Relaxed structures: Hf4InC2As

One point defect at a time was put into Hf4InC2As: C-on-As antisite; In interstitial. The perfect cell has 32 atoms. Its lattice was held, and the atoms relaxed.

A neutral C-on-As antisite in Hf4InC2As (P-6m2), 32-atom cell, relaxed in r2SCAN:
{"group": "P-6m2", "cell": {"a": 6.738, "c": 13.617}, "sites": [["As", "3k", 0.1647, 0.3294, 0.5], ["C", "1f", "2/3", "1/3", 0.5], ["C", "2h", "1/3", "2/3", 0.2774], ["C", "6n", 0.3331, 0.1666, 0.2732], ["Hf", "2g", 0, 0, 0.3623], ["Hf", "2i", "2/3", "1/3", 0.1843], ["Hf", "6n", 0.1699, 0.3397, 0.1866], ["Hf", "6n", 0.5095, 0.0189, 0.3722], ["In", "1a", 0, 0, 0], ["In", "3j", 0.0013, 0.5006, 0]]}

A neutral C-on-As antisite in Hf4InC2As (P-6m2), 32-atom cell, relaxed in PBEsol:
{"group": "P-6m2", "cell": {"a": 6.661, "c": 13.618}, "sites": [["As", "3k", 0.0046, 0.5023, 0.5], ["C", "1b", 0, 0, 0.5], ["C", "2i", "2/3", "1/3", 0.277], ["C", "6n", 0.1664, 0.3328, 0.272], ["Hf", "2g", 0, 0, 0.1833], ["Hf", "2h", "1/3", "2/3", 0.3603], ["Hf", "6n", 0.3163, 0.1582, 0.3699], ["Hf", "6n", 0.5029, 0.0057, 0.1855], ["In", "1c", "1/3", "2/3", 0], ["In", "3j", 0.3344, 0.1672, 0]]}

A neutral In interstitial in Hf4InC2As (P-6m2), 32-atom cell, relaxed in r2SCAN:
{"group": "P-6", "cell": {"a": 6.738, "c": 13.617}, "sites": [["As", "1f", "2/3", "1/3", 0.5], ["As", "3k", 0.1656, 0.8332, 0.5], ["C", "2h", "1/3", "2/3", 0.2718], ["C", "6l", 0.3326, 0.1681, 0.2724], ["Hf", "2g", 0, 0, 0.3614], ["Hf", "2i", "2/3", "1/3", 0.1879], ["Hf", "6l", 0.002, 0.5007, 0.3624], ["Hf", "6l", 0.1655, 0.3338, 0.1814], ["In", "1a", 0, 0, 0], ["In", "1c", "1/3", "2/3", 0], ["In", "3j", 0.4315, 0.3365, 0]]}

A neutral In interstitial in Hf4InC2As (P-6m2), 32-atom cell, relaxed in PBEsol:
{"group": "P-6", "cell": {"a": 6.661, "c": 13.618}, "sites": [["As", "1f", "2/3", "1/3", 0.5], ["As", "3k", 0.1656, 0.8332, 0.5], ["C", "2h", "1/3", "2/3", 0.2702], ["C", "6l", 0.3324, 0.1681, 0.271], ["Hf", "2g", 0, 0, 0.3602], ["Hf", "2i", "2/3", "1/3", 0.1871], ["Hf", "6l", 0.0019, 0.5006, 0.3611], ["Hf", "6l", 0.1648, 0.3335, 0.1806], ["In", "1a", 0, 0, 0], ["In", "1c", "1/3", "2/3", 0], ["In", "3j", 0.4318, 0.3363, 0]]}
